Relaxed structures from a DFT study of Na on Mg's site in MgAl2O4 (Fd-3m)

They can include metastable forms and reference structures, such as a clean host or a free molecule. Learned potentials proposed many of the starting structures, and made any amorphous part.

A periodic cell (Al24Mg11NaO48, charge -1), relaxed in r2SCAN:
84
Lattice="-8.0847 -4.0424 4.0424 -4.0424 4.0424 8.0847 -4.0424 8.0847 -4.0424" pbc="T T T"
Al -4.052 6.073 -2.015
Al -6.06 8.073 -2.009
O -5.983 6.15 -1.898
O -9.93 3.872 -0.18
O -4.169 6.146 -0.082
O -5.982 7.96 -0.085
Al -2.014 2.031 -0.012
Al -8.09 4.028 -0.013
Al -6.072 6.056 0.006
O -3.937 1.912 0.107
O -6.174 4.14 0.114
O -7.974 5.943 0.115
Mg -7.058 1.009 1.001
Na -11.117 5.047 1.006
Mg -7.079 9.1 1.006
O -3.942 0.103 1.914
O -10.219 1.915 1.904
O -2.141 1.91 1.91
O -7.968 4.144 1.913
O -6.177 5.945 1.922
Al -4.041 2.017 2.019
Al -6.069 4.039 2.021
Al -8.093 6.067 2.031
Al -10.093 8.077 2.029
O -8.202 -0.083 2.101
O -5.95 2.128 2.131
O -4.154 3.928 2.134
O -8.172 7.999 2.14
O -12.303 3.871 2.192
O -9.934 6.233 2.188
Mg -5.062 -1.03 3.047
Mg -9.107 3.036 3.015
Mg -5.059 7.08 3.029
O -8.255 -1.849 3.867
O -10.02 -0.083 3.92
O -4.153 2.131 3.929
O -5.951 3.926 3.933
Al -8.092 -0.005 4.03
Al -6.064 2.017 4.043
Al -12.135 4.028 4.033
Al -4.038 4.041 4.041
Al -10.092 6.068 4.03
O -8.168 6.186 3.955
O -9.982 7.999 3.951
Al -8.079 8.096 4.043
O -6.171 0.118 4.149
O -7.976 1.917 4.146
O -12.007 5.943 4.149
O -6.17 8.206 4.146
O -10.21 4.143 4.155
O -7.971 10.001 4.151
Mg -7.073 5.044 5.049
Mg -11.117 9.099 5.044
Mg -11.121 1.009 5.064
O -12.008 4.14 5.948
O -3.929 4.152 5.94
O -10.201 5.945 5.946
O -7.972 0.118 5.951
O -6.166 1.918 5.956
O -7.977 8.206 5.953
Al -8.079 2.018 6.058
Al -10.102 4.039 6.054
O -14.02 6.15 6.14
Al -12.116 6.056 6.05
O -5.978 6.187 6.145
O -12.207 7.959 6.141
Al -14.133 8.073 6.063
O -9.991 2.127 6.173
O -8.19 3.926 6.171
Mg -9.075 -1.03 7.06
Mg -5.038 3.046 7.085
Mg -9.094 7.08 7.064
O -8.193 2.131 7.969
O -9.988 3.928 7.968
O -12.205 6.146 7.954
Al -10.103 2.016 8.082
Al -8.081 4.041 8.084
Al -14.137 6.073 8.07
O -10.207 0.102 8.181
O -12.016 1.911 8.186
O -6.182 4.152 8.193
O -10.212 1.91 9.981
Al -12.134 2.032 10.108
Al -14.153 4.055 10.097

A periodic cell (Al24Mg11NaO48, charge +1), relaxed in r2SCAN:
84
Lattice="-8.0847 -4.0424 4.0424 -4.0424 4.0424 8.0847 -4.0424 8.0847 -4.0424" pbc="T T T"
Al -4.075 6.047 -2.033
Al -6.047 8.09 -2.028
O -5.999 6.123 -1.922
O -9.964 3.868 -0.158
O -4.184 6.112 -0.107
O -5.989 7.934 -0.097
Al -1.993 2.034 -0.007
Al -8.123 4.026 0.01
Al -6.074 6.049 -0.017
O -3.915 1.917 0.113
O -6.218 4.16 0.124
O -8.035 5.971 0.171
Mg -7.051 1.001 1
Mg -7.066 9.114 0.972
Na -11.025 5.149 1.115
O -3.916 0.114 1.907
O -10.262 1.879 1.881
O -2.108 1.92 1.916
O -8.032 4.215 1.939
O -6.127 5.96 1.917
Al -4.012 2.029 2.011
Al -6.035 4.05 2.007
Al -7.928 6.088 2.045
O -8.202 -0.084 2.091
O -5.954 2.162 2.092
O -4.138 3.935 2.121
O -8.207 7.974 2.111
O -12.29 3.855 2.186
O -10.193 6.62 2.57
Mg -5.042 -1.01 3.001
Mg -9.124 2.992 2.982
Mg -4.998 7.049 3.056
O -10.097 7.75 3.704
O -8.225 -1.831 3.879
O -10.026 -0.078 3.894
O -4.163 2.139 3.914
O -5.948 3.969 3.898
O -8.209 6.159 3.927
Al -8.116 0.021 3.992
Al -6.073 2.097 3.964
Al -12.165 3.985 4.047
Al -4.011 4.044 4.032
Al -7.967 8.057 4.012
O -6.157 0.155 4.082
O -7.963 1.945 4.113
O -6.151 8.171 4.128
O -8.038 9.923 4.117
O -10.212 4.08 4.17
O -12.01 5.894 4.214
Al -10.085 5.862 4.259
Mg -11.11 1.007 5.056
Mg -7.056 5.033 5.066
Mg -11.207 9.113 5.078
O -7.958 0.186 5.899
Al -6.035 0.231 5.865
O -6.152 2.012 5.915
O -3.913 4.154 5.93
O -8.044 8.152 5.885
Al -8.103 2.057 6.028
O -11.999 4.113 5.971
O -10.203 5.914 6.037
Al -6.062 8.071 6.047
Al -10.122 3.976 6.132
Al -12.159 6.021 6.098
O -5.959 6.181 6.144
Al -14.145 8.062 6.071
O -9.993 2.112 6.182
O -8.21 3.941 6.167
O -14.043 6.131 6.17
O -12.21 7.932 6.166
Mg -9.018 -1.024 7.052
Mg -5.009 3.097 7.092
Mg -9.09 7.087 7.13
O -8.161 2.126 7.941
O -9.972 3.901 8.002
O -12.232 6.145 7.99
Al -10.08 1.988 8.097
Al -8.062 4.052 8.085
Al -14.151 6.066 8.075
O -10.172 0.081 8.187
O -11.978 1.896 8.198
O -6.168 4.163 8.191
O -10.179 1.89 9.988
Al -12.108 2.026 10.114

A periodic cell (Al24Mg11NaO48, charge +1, atomic moments summing to 1.8 μB), relaxed in r2SCAN:
84
Lattice="-8.0847 -4.0424 4.0424 -4.0424 4.0424 8.0847 -4.0424 8.0847 -4.0424" pbc="T T T"
Al -4.043 6.023 -2.018
O -5.963 6.162 -1.901
O -9.907 3.848 -0.202
O -4.156 6.167 -0.097
O -5.958 7.967 -0.099
Al -2.06 2.019 -0.009
Al -8.038 4.044 -0.001
Al -6.066 6.058 0.009
O -3.943 1.902 0.11
O -6.154 4.152 0.108
O -7.969 5.952 0.108
Mg -7.055 1.01 1.011
Na -11.124 5.05 0.999
Mg -7.082 9.106 1.001
O -3.951 0.103 1.912
O -10.214 1.914 1.908
O -2.136 1.903 1.905
O -7.965 4.156 1.906
O -6.164 5.953 1.912
Al -2.07 -0.003 2.017
Al -4.05 2.019 2.02
Al -6.053 4.039 2.025
Al -8.065 6.072 2.03
O -8.202 -0.099 2.111
O -5.953 2.134 2.129
O -4.15 3.928 2.124
O -8.173 7.99 2.139
O -12.325 3.848 2.215
O -9.921 6.24 2.201
Mg -5.07 -1.022 3.039
Mg -9.098 3.046 3.025
Mg -5.049 7.067 3.034
O -8.284 -1.835 3.839
O -10.011 -0.098 3.92
O -4.153 2.13 3.925
O -5.948 3.931 3.928
O -9.983 7.99 3.95
Al -8.086 0.037 4.036
Al -6.062 2.024 4.04
Al -4.041 4.035 4.03
O -8.17 6.182 3.952
Al -8.079 8.084 4.042
O -6.178 0.113 4.15
O -7.975 1.928 4.148
Al -12.123 4.044 4.085
Al -10.092 6.072 4.057
O -10.216 4.156 4.158
O -12.015 5.952 4.153
O -6.166 8.187 4.152
O -7.966 9.998 4.156
Mg -7.074 5.03 5.049
Mg -11.121 9.106 5.04
Mg -11.111 1.01 5.067
O -7.973 0.114 5.944
O -3.928 4.147 5.945
O -6.171 1.918 5.952
O -12.014 4.152 5.968
O -10.211 5.953 5.958
O -7.971 8.187 5.956
Al -6.059 0.017 6.063
Al -8.082 2.025 6.061
Al -10.097 4.039 6.069
Al -12.114 6.058 6.057
Al -6.063 8.084 6.06
O -9.993 2.133 6.169
O -8.194 3.932 6.175
O -14.024 6.162 6.159
O -5.971 6.178 6.152
O -12.222 7.968 6.165
Mg -9.083 -1.021 7.053
Mg -5.049 3.036 7.074
Mg -9.089 7.067 7.073
O -8.197 2.13 7.97
O -9.998 3.929 7.972
O -12.219 6.167 7.966
Al -10.102 2.019 8.072
Al -8.093 4.034 8.082
Al -14.14 6.024 8.079
O -10.21 0.103 8.171
O -12.012 1.902 8.18
O -6.177 4.148 8.194
O -10.218 1.903 9.986
Al -10.106 -0.003 10.053
Al -12.132 2.019 10.063

A periodic cell (Al24Mg11NaO48, atomic moments summing to 0.9 μB), relaxed in r2SCAN:
84
Lattice="-8.0847 -4.0424 4.0424 -4.0424 4.0424 8.0847 -4.0424 8.0847 -4.0424" pbc="T T T"
Al -4.049 6.056 -2.015
O -5.973 6.157 -1.9
O -9.923 3.869 -0.184
O -4.161 6.157 -0.088
O -5.971 7.966 -0.09
Al -2.035 2.024 -0.011
Al -8.068 4.037 -0.006
Al -6.067 6.06 0.007
O -3.94 1.908 0.107
O -6.168 4.148 0.112
O -7.97 5.95 0.113
Mg -7.057 1.009 1.007
Na -11.12 5.051 1.004
Mg -7.081 9.104 1.003
O -3.944 0.103 1.914
O -10.218 1.913 1.906
O -2.139 1.909 1.908
O -7.965 4.15 1.91
O -6.17 5.95 1.917
Al -2.038 -0.006 2.026
Al -4.044 2.017 2.02
Al -6.061 4.039 2.023
Al -8.074 6.069 2.031
O -8.203 -0.091 2.107
O -5.951 2.13 2.13
O -4.153 3.928 2.131
O -8.174 7.994 2.14
O -12.308 3.868 2.2
O -9.928 6.233 2.195
Mg -5.065 -1.026 3.043
Mg -9.104 3.04 3.02
Mg -5.054 7.075 3.031
O -8.267 -1.848 3.856
O -10.017 -0.091 3.921
O -4.154 2.131 3.927
O -5.95 3.929 3.93
O -9.985 7.992 3.948
Al -8.09 0.012 4.033
Al -6.064 2.021 4.041
Al -4.04 4.039 4.037
Al -10.093 6.068 4.047
O -8.169 6.183 3.955
Al -8.081 8.09 4.043
O -6.175 0.116 4.149
O -7.977 1.919 4.147
Al -12.13 4.037 4.055
O -6.17 8.201 4.148
O -10.213 4.15 4.158
O -12.011 5.95 4.154
O -7.969 9.998 4.154
Mg -11.119 9.105 5.042
Mg -11.117 1.009 5.067
Mg -7.073 5.035 5.05
O -7.974 0.116 5.948
O -3.928 4.149 5.942
O -6.169 1.918 5.954
O -12.012 4.148 5.956
O -10.208 5.949 5.953
O -7.976 8.2 5.955
Al -6.057 0.007 6.065
Al -8.082 2.021 6.059
Al -10.1 4.038 6.062
Al -12.117 6.06 6.057
O -5.976 6.183 6.147
Al -6.066 8.09 6.058
O -9.993 2.13 6.172
O -8.193 3.929 6.174
O -14.024 6.157 6.151
O -12.213 7.966 6.152
Mg -9.082 -1.025 7.058
Mg -5.042 3.042 7.081
Mg -9.092 7.075 7.07
O -8.196 2.131 7.969
O -9.993 3.928 7.971
O -12.212 6.157 7.963
Al -10.104 2.018 8.079
Al -8.086 4.038 8.084
Al -14.139 6.055 8.075
O -10.209 0.103 8.181
O -12.015 1.908 8.184
O -6.181 4.149 8.194
O -10.215 1.908 9.984
Al -10.097 -0.006 10.085
Al -12.134 2.024 10.088

A periodic cell (Al52Mg25NaO104, charge -1), relaxed in r2SCAN:
182
Lattice="12.1271 4.0424 0 4.0424 0 12.1271 0 -12.1271 4.0424" pbc="T T T"
Mg 9.079 1.003 1.007
O 1.911 -2.138 1.911
O 9.982 -2.117 1.901
O 4.159 0.112 1.91
O 12.234 0.108 1.912
Al 2.019 -4.036 2.02
Al 8.076 -2.015 2.018
Al 6.054 0.005 2.021
Al 12.114 2.027 2.035
O 3.935 -4.156 2.131
O 6.168 -1.909 2.131
O 7.963 -0.11 2.134
O 10.181 2.098 2.146
Mg 7.079 -5.048 3.027
Mg 3.017 -0.995 3.016
Mg 11.108 -1.009 3.031
O 6.178 -8.194 3.929
O 3.937 -5.948 3.931
O 11.947 -5.881 3.861
O 2.134 -4.156 3.932
O 10.182 -4.118 3.915
O 7.963 -1.911 3.933
O 6.168 -0.111 3.937
Al 6.058 -10.106 4.044
Al 8.09 -8.083 4.043
Al 2.021 -6.067 4.042
Al 10.11 -6.051 4.028
Al 4.04 -4.038 4.04
Al 12.115 -4.044 4.028
Al 6.055 -2.018 4.04
Al 8.076 -0.004 4.047
Al 10.096 2.013 4.05
O 12.001 2.097 3.966
O 8.191 -6.172 4.148
O 5.953 -3.93 4.149
O 4.144 -2.125 4.146
O 12.237 -2.125 4.149
O 4.16 -10.214 4.154
O 1.912 -7.965 4.152
O 9.988 -7.974 4.151
O 1.912 0.109 4.162
O 9.983 0.099 4.163
O 8.181 1.902 4.166
Mg 5.065 -7.065 5.046
Na 1.009 -11.114 5.052
Mg 9.087 -3.02 5.056
Mg 5.061 1.008 5.07
Mg 13.145 0.999 5.06
O 5.956 -10.212 5.956
O 8.19 -7.977 5.954
O 1.915 -6.17 5.953
O 9.988 -6.175 5.951
O 4.151 -3.933 5.953
O 12.24 -3.923 5.951
O 5.952 -2.131 5.953
O 8.188 0.103 5.962
O 9.985 1.9 5.966
Al 4.038 -10.092 6.077
Al 2.036 -8.088 6.076
Al 10.109 -8.098 6.076
Al 8.09 -6.066 6.057
Al 6.064 -4.043 6.061
Al 4.04 -2.02 6.059
Al 12.133 -2.026 6.06
Al 2.02 0.001 6.058
Al 10.105 -0.005 6.068
Al 8.079 2.019 6.072
O 2.201 -9.925 6.244
O 11.946 -8.264 6.244
O 3.968 -8.159 6.19
O 6.179 -5.949 6.171
O 7.974 -4.152 6.167
O 2.132 -1.914 6.177
O 10.22 -1.911 6.173
O 3.934 -0.113 6.179
O 12.02 -0.114 6.177
Mg 7.074 -9.095 7.083
Mg 3.036 -5.058 7.077
Mg 11.138 -5.073 7.054
Mg 7.074 -1.019 7.084
O 3.967 -9.979 8.01
O 2.148 -8.161 8.008
O 10.181 -8.211 8.008
O 7.976 -5.953 7.97
O 6.179 -4.151 7.968
O 3.932 -1.912 7.97
O 12.023 -1.908 7.974
O 10.221 -0.115 7.975
Al 2.035 -10.094 8.082
Al 4.051 -8.076 8.094
Al 12.115 -8.099 8.081
Al 6.07 -6.058 8.086
Al 8.096 -4.048 8.074
Al 10.115 -2.031 8.078
Al 4.043 0.003 8.09
Al 12.13 0 8.083
Al 14.15 2.025 8.088
O 5.966 -7.963 8.207
O 4.164 -6.16 8.206
O 12.239 -6.177 8.203
O 10.01 -3.945 8.181
O 8.209 -2.144 8.183
O 5.955 0.109 8.194
O 14.042 0.113 8.195
O 12.237 1.913 8.193
Mg 9.083 -7.07 9.104
Mg 5.049 -3.04 9.084
Mg 13.134 -3.022 9.106
Mg 9.106 1.016 9.085
O 4.161 -7.96 10.009
O 12.236 -7.977 9.999
O 5.961 -6.163 10.003
O 14.041 -6.172 10.001
O 8.207 -3.944 9.981
O 10.008 -2.145 9.982
O 4.151 0.111 9.988
O 12.237 0.113 9.994
O 14.044 1.921 10.001
Al 6.067 -8.079 10.114
Al 4.045 -6.054 10.111
Al 12.13 -6.068 10.101
Al 10.112 -4.051 10.095
Al 8.094 -2.029 10.097
Al 6.076 -0.012 10.111
Al 14.15 0.01 10.107
Al 12.131 2.025 10.106
O 6.174 -9.992 10.228
O 7.974 -8.193 10.228
O 10.215 -5.959 10.216
O 12.017 -4.155 10.214
O 3.932 -4.146 10.216
O 6.19 -1.944 10.182
O 14.257 -1.898 10.215
O 8.009 -0.125 10.182
O 10.221 2.132 10.213
Mg 3.031 -9.086 11.117
Mg 11.112 -9.099 11.111
Mg 7.083 -5.042 11.118
Mg 11.106 -1.008 11.107
Mg 15.174 3.047 11.132
O 6.243 -0.178 11.947
O 7.974 -9.995 12.022
O 6.175 -8.19 12.022
O 14.257 -8.197 12.012
O 12.013 -5.955 12.012
O 3.929 -5.942 12.016
O 10.214 -4.157 12.011
O 8.009 -1.943 12
O 14.253 -0.104 12.014
O 12.012 2.131 12.013
Al 6.06 -10.105 12.137
Al 8.082 -8.086 12.136
Al 10.107 -6.065 12.126
Al 4.042 -4.033 12.13
Al 12.122 -4.04 12.12
Al 6.077 -2.015 12.115
Al 14.143 -2.011 12.123
Al 8.08 -0.01 12.114
O 4.149 -10.212 12.234
O 9.995 -7.977 12.238
O 8.195 -6.173 12.239
O 5.955 -3.932 12.236
O 14.027 -3.918 12.225
O 4.153 -2.137 12.239
O 12.227 -2.124 12.229
O 9.997 0.111 12.236
Mg 5.056 -7.057 13.129
Mg 13.129 -7.08 13.125
Mg 9.104 -3.042 13.141
O 5.952 -10.216 14.032
O 8.189 -7.98 14.046
O 9.997 -6.174 14.039
O 12.224 -3.92 14.025
Al 14.14 -4.032 14.139
Al 4.028 -10.092 14.152
O 3.917 -8.159 14.224
Al 10.102 -8.087 14.15
Al 8.084 -6.067 14.151
O 14.224 -5.937 14.223
O 12.013 -8.194 14.255
O 6.177 -5.948 14.256
Mg 7.059 -9.109 15.174

A periodic cell (Al24Mg11NaO48, charge -1), relaxed in HSE06:
84
Lattice="-8.0847 -4.0424 4.0424 -4.0424 4.0424 8.0847 -4.0424 8.0847 -4.0424" pbc="T T T"
Al -4.053 6.072 -2.015
Al -6.063 8.07 -2.008
O -5.983 6.149 -1.896
O -9.92 3.862 -0.19
O -4.172 6.146 -0.082
O -5.982 7.957 -0.084
Al -2.016 2.033 -0.013
Al -8.087 4.027 -0.013
Al -6.074 6.054 0.007
O -3.937 1.91 0.108
O -6.174 4.139 0.116
O -7.974 5.942 0.117
Mg -7.058 1.009 1.001
Na -11.115 5.047 1.007
Mg -7.078 9.099 1.005
O -3.943 0.103 1.914
O -10.22 1.916 1.903
O -2.142 1.909 1.91
O -7.967 4.145 1.913
O -6.176 5.943 1.921
Al -4.04 2.016 2.02
Al -6.07 4.038 2.021
Al -8.09 6.069 2.032
Al -10.091 8.08 2.032
O -8.204 -0.083 2.1
O -5.949 2.128 2.132
O -4.156 3.927 2.135
O -8.17 8 2.142
O -12.312 3.863 2.202
O -9.924 6.243 2.198
Mg -5.064 -1.031 3.048
Mg -9.107 3.036 3.015
Mg -5.059 7.08 3.029
O -8.264 -1.839 3.858
O -10.022 -0.082 3.918
O -4.154 2.131 3.928
O -5.951 3.926 3.932
Al -8.095 -0.003 4.028
Al -6.063 2.018 4.043
Al -12.135 4.027 4.035
Al -4.038 4.04 4.042
Al -10.091 6.07 4.033
O -8.167 6.188 3.955
O -9.98 8 3.953
Al -8.079 8.099 4.044
O -7.974 1.917 4.148
O -12.006 5.942 4.149
O -6.17 8.206 4.146
O -6.173 0.119 4.151
O -10.21 4.145 4.155
O -7.971 10.002 4.152
Mg -7.073 5.045 5.049
Mg -11.117 9.099 5.045
Mg -11.122 1.009 5.064
O -7.971 0.119 5.95
O -12.007 4.139 5.949
O -3.928 4.152 5.939
O -10.202 5.943 5.946
O -6.168 1.919 5.954
Al -12.116 6.054 6.049
O -7.976 8.207 5.952
Al -8.079 2.017 6.06
Al -10.101 4.038 6.052
O -14.018 6.148 6.139
O -5.978 6.19 6.145
O -12.206 7.957 6.14
Al -14.131 8.07 6.06
O -9.991 2.128 6.174
O -8.19 3.926 6.171
Mg -9.074 -1.031 7.059
Mg -5.038 3.047 7.085
Mg -9.093 7.08 7.064
O -8.194 2.131 7.969
O -9.988 3.927 7.967
O -12.205 6.146 7.951
Al -10.102 2.016 8.082
Al -8.081 4.04 8.085
Al -14.137 6.072 8.069
O -10.209 0.104 8.18
O -12.014 1.909 8.185
O -6.183 4.153 8.194
O -10.213 1.909 9.98
Al -12.135 2.033 10.106
Al -14.153 4.058 10.097

A periodic cell (Al24Mg11NaO48, net moment 1 μB), relaxed in HSE06:
84
Lattice="-8.0847 -4.0424 4.0424 -4.0424 4.0424 8.0847 -4.0424 8.0847 -4.0424" pbc="T T T"
Al -4.057 6.068 -2.021
Al -6.06 8.076 -2.015
O -5.982 6.142 -1.908
O -9.929 3.867 -0.179
O -4.165 6.139 -0.093
O -5.978 7.948 -0.087
Al -2.014 2.035 -0.01
Al -8.09 4.017 -0.016
Al -6.059 6.047 -0.013
O -3.931 1.91 0.115
O -6.181 4.141 0.118
O -7.975 5.944 0.126
Mg -7.056 1.005 1
Na -11.107 5.063 1.015
Mg -7.082 9.094 0.992
O -3.935 0.105 1.916
O -10.233 1.902 1.889
O -2.134 1.91 1.915
O -7.972 4.152 1.918
O -6.145 5.945 1.919
Al -4.031 2.013 2.022
Al -6.05 4.026 2.016
Al -7.984 6.041 2.011
O -8.207 -0.08 2.098
O -5.949 2.128 2.129
O -4.151 3.921 2.136
O -8.212 7.959 2.124
O -12.301 3.867 2.194
O -9.889 6.28 2.233
Mg -5.056 -1.021 3.038
Mg -9.111 3.018 3.011
Mg -5.032 7.081 3.038
O -8.255 -1.839 3.867
O -10.025 -0.08 3.915
O -4.162 2.132 3.932
O -5.952 3.934 3.922
O -8.203 6.171 3.92
O -9.998 7.959 3.91
Al -8.105 0 4.018
Al -6.068 2.035 4.027
Al -12.139 4.017 4.033
Al -4.034 4.044 4.045
Al -8.079 8.094 4.044
O -7.975 1.915 4.147
O -11.996 5.944 4.147
Al -10.111 6.042 4.138
O -6.19 8.19 4.13
O -7.988 9.983 4.135
O -6.17 0.121 4.159
O -10.204 4.152 4.151
Mg -7.073 5.038 5.049
Mg -11.13 9.094 5.04
Mg -11.122 1.005 5.066
O -12.005 4.141 5.942
O -3.927 4.159 5.941
O -7.992 8.191 5.932
O -7.963 0.121 5.953
Al -6.078 0.108 6.045
O -6.169 1.952 5.954
O -10.203 5.945 5.978
Al -8.096 2.035 6.054
Al -10.107 4.026 6.072
Al -12.135 6.047 6.064
O -14.03 6.142 6.141
O -5.981 6.186 6.142
O -12.209 7.948 6.144
Al -14.138 8.076 6.062
Al -6.07 8.087 6.052
O -9.993 2.128 6.173
O -8.201 3.934 6.17
Mg -9.084 -1.021 7.066
Mg -5.033 3.075 7.09
Mg -9.084 7.081 7.091
O -8.191 2.132 7.96
O -9.986 3.921 7.972
O -12.215 6.139 7.957
Al -10.1 2.013 8.092
Al -8.078 4.044 8.088
Al -14.144 6.068 8.065
O -10.206 0.104 8.187
O -12.008 1.91 8.191
O -6.182 4.159 8.196
O -10.208 1.911 9.989
Al -12.132 2.034 10.108

A periodic cell (Al24Mg11NaO48, charge +1), relaxed in HSE06:
84
Lattice="-8.0847 -4.0424 4.0424 -4.0424 4.0424 8.0847 -4.0424 8.0847 -4.0424" pbc="T T T"
Al -4.074 6.049 -2.035
Al -6.043 8.088 -2.028
O -5.999 6.122 -1.926
O -9.963 3.871 -0.155
O -4.182 6.111 -0.109
O -5.988 7.931 -0.097
Al -1.991 2.034 -0.008
Al -8.122 4.024 0.009
Al -6.069 6.047 -0.024
O -3.912 1.916 0.113
O -6.214 4.159 0.122
O -8.027 5.969 0.17
Mg -7.049 1 1
Mg -7.066 9.111 0.973
Na -11.025 5.156 1.118
O -3.913 0.113 1.906
O -10.262 1.878 1.878
O -2.105 1.92 1.916
O -8.025 4.215 1.936
O -6.12 5.958 1.915
Al -4.008 2.028 2.011
Al -6.031 4.048 2.004
Al -7.915 6.086 2.043
O -8.204 -0.084 2.089
O -5.95 2.161 2.093
O -4.136 3.932 2.124
O -8.209 7.968 2.106
O -12.288 3.856 2.184
O -10.225 6.672 2.622
Mg -5.038 -1.009 3.004
Mg -9.122 2.993 2.977
Mg -4.997 7.049 3.06
O -10.113 7.739 3.692
O -8.225 -1.83 3.879
O -10.028 -0.077 3.893
O -4.163 2.139 3.914
O -5.943 3.967 3.896
O -8.211 6.153 3.921
Al -8.122 0.023 3.988
Al -6.074 2.098 3.961
Al -12.168 3.981 4.046
Al -4.008 4.043 4.035
Al -7.972 8.055 4.008
O -6.158 0.153 4.08
O -7.963 1.948 4.107
O -6.157 8.17 4.126
O -8.034 9.922 4.117
O -10.212 4.077 4.167
O -12.016 5.886 4.222
Al -10.091 5.854 4.264
Mg -11.11 1.006 5.057
Mg -7.057 5.032 5.063
Mg -11.216 9.118 5.081
O -7.966 0.194 5.892
Al -6.04 0.237 5.858
O -6.151 2.013 5.913
O -3.912 4.154 5.933
O -8.037 8.154 5.881
Al -8.105 2.058 6.024
O -11.998 4.108 5.972
O -10.201 5.911 6.038
Al -6.064 8.068 6.047
Al -10.124 3.974 6.135
Al -12.162 6.019 6.1
O -5.96 6.179 6.144
Al -14.145 8.063 6.074
O -9.994 2.114 6.184
O -8.213 3.939 6.167
O -14.043 6.132 6.171
O -12.21 7.931 6.167
Mg -9.014 -1.023 7.056
Mg -5.008 3.095 7.094
Mg -9.085 7.087 7.124
O -8.165 2.129 7.94
O -9.972 3.899 8.001
O -12.232 6.144 7.989
Al -10.08 1.987 8.101
Al -8.061 4.052 8.085
Al -14.151 6.069 8.075
O -10.171 0.081 8.19
O -11.977 1.895 8.201
O -6.167 4.163 8.191
O -10.177 1.892 9.992
Al -12.11 2.026 10.116

A periodic cell (Al24Mg11NaO48, net moment 1 μB), relaxed in HSE06:
84
Lattice="-8.0847 -4.0424 4.0424 -4.0424 4.0424 8.0847 -4.0424 8.0847 -4.0424" pbc="T T T"
Al -2.025 4.042 -2.012
Al -4.056 6.079 -2.003
Al -6.061 8.075 -2.015
O -5.983 6.149 -1.886
O -9.888 3.836 -0.227
O -4.163 6.157 -0.073
O -5.98 7.967 -0.077
Al -2.006 2.02 -0.01
Al -7.979 4.046 0.02
Al -6.058 6.074 0.016
O -3.93 1.907 0.105
O -6.145 4.14 0.117
O -7.975 5.934 0.119
Mg -7.059 1.013 1.013
Na -11.106 5.039 1.002
Mg -7.093 9.102 1.008
O -3.937 0.099 1.916
O -10.213 1.925 1.893
O -2.139 1.904 1.908
O -7.971 4.139 1.904
O -6.18 5.94 1.922
Al -4.037 2.012 2.015
Al -6.053 4.039 2.038
Al -8.094 6.079 2.044
Al -10.099 8.079 2.027
O -8.207 -0.086 2.095
O -5.947 2.133 2.129
O -4.154 3.93 2.133
O -12.301 3.875 2.194
O -9.935 6.237 2.193
O -8.173 8 2.153
Mg -5.059 -1.028 3.039
Mg -9.107 3.034 3.037
Mg -5.052 7.06 3.026
O -8.246 -1.856 3.861
O -10.018 -0.089 3.92
O -4.153 2.135 3.926
O -5.954 3.931 3.934
Al -8.09 -0.011 4.028
Al -6.065 2.013 4.042
Al -12.136 4.037 4.035
Al -4.054 4.04 4.024
Al -10.099 6.077 4.034
O -8.179 6.184 3.963
O -9.995 8.003 3.963
O -6.169 0.115 4.146
O -7.973 1.912 4.146
Al -8.098 8.085 4.051
O -6.171 8.18 4.148
O -10.219 4.16 4.161
O -12.025 5.964 4.168
O -7.957 10.008 4.15
Mg -11.127 9.117 5.049
Mg -11.115 1.005 5.063
Mg -7.076 5.044 5.055
O -7.971 0.121 5.946
O -3.917 4.141 5.936
O -6.172 1.916 5.95
O -12.024 4.16 5.959
O -10.222 5.965 5.964
O -7.971 8.22 5.951
Al -8.083 2.02 6.055
Al -10.102 4.047 6.057
Al -12.118 6.053 6.057
O -5.975 6.183 6.148
O -10 2.139 6.167
O -8.198 3.933 6.173
O -14.036 6.18 6.172
O -12.255 7.979 6.189
Mg -9.072 -1.035 7.032
Mg -5.048 3.036 7.076
Mg -9.066 7.076 7.062
O -8.205 2.133 7.968
O -9.995 3.939 7.969
O -12.236 6.178 7.971
Al -10.109 2.037 8.062
Al -8.077 4.043 8.085
Al -14.154 5.975 8.092
O -10.208 0.103 8.15
O -12.014 1.904 8.188
O -6.178 4.141 8.19
Al -10.122 0.007 9.99
O -10.211 1.898 9.976
Al -12.142 2.037 10.106
